Relaxed structures: SnGeS4

Shear strain was applied to SnGeS4 between [010] and [001]. The strain is the decrease of the right angle between them, in hundredths of a radian. Indices refer to the conventional cell of the ordered crystal (P2/m). On the hexagonal axes of the simpler crystal in which Ge and Sn aren't told apart, [001] is of the type <10-10> and [010] is of the type <11-20>. Only the atoms relaxed in the strained cells.

SnGeS4 (P2/m), +2.25% shear strain between [010] and [001], relaxed in PBE+D3(BJ) (VASP):
{"group": "P-1", "cell": {"a": 3.54, "b": 5.765, "c": 6.151, "alpha": 89.85, "beta": 88.71, "gamma": 90.0}, "sites": [["Ge", "1f", 0.5, 0, 0.5], ["S", "2i", 0.0011, 0.2448, 0.6528], ["S", "2i", 0.4992, 0.2535, 0.1819], ["Sn", "1a", 0, 0, 0]]}

SnGeS4 (P2/m), +4.5% shear strain between [010] and [001], relaxed in PBE+D3(BJ) (VASP):
{"group": "P-1", "cell": {"a": 3.54, "b": 5.765, "c": 6.152, "alpha": 89.85, "beta": 87.42, "gamma": 89.99}, "sites": [["Ge", "1f", 0.5, 0, 0.5], ["S", "2i", 0.0022, 0.2448, 0.6529], ["S", "2i", 0.4984, 0.2536, 0.1819], ["Sn", "1a", 0, 0, 0]]}

SnGeS4 (P2/m), +6.75% shear strain between [010] and [001], relaxed in PBE+D3(BJ) (VASP):
{"group": "P-1", "cell": {"a": 3.541, "b": 5.765, "c": 6.154, "alpha": 89.85, "beta": 86.13, "gamma": 89.99}, "sites": [["Ge", "1f", 0.5, 0, 0.5], ["S", "2i", 0.0032, 0.2448, 0.6532], ["S", "2i", 0.4975, 0.2537, 0.182], ["Sn", "1a", 0, 0, 0]]}
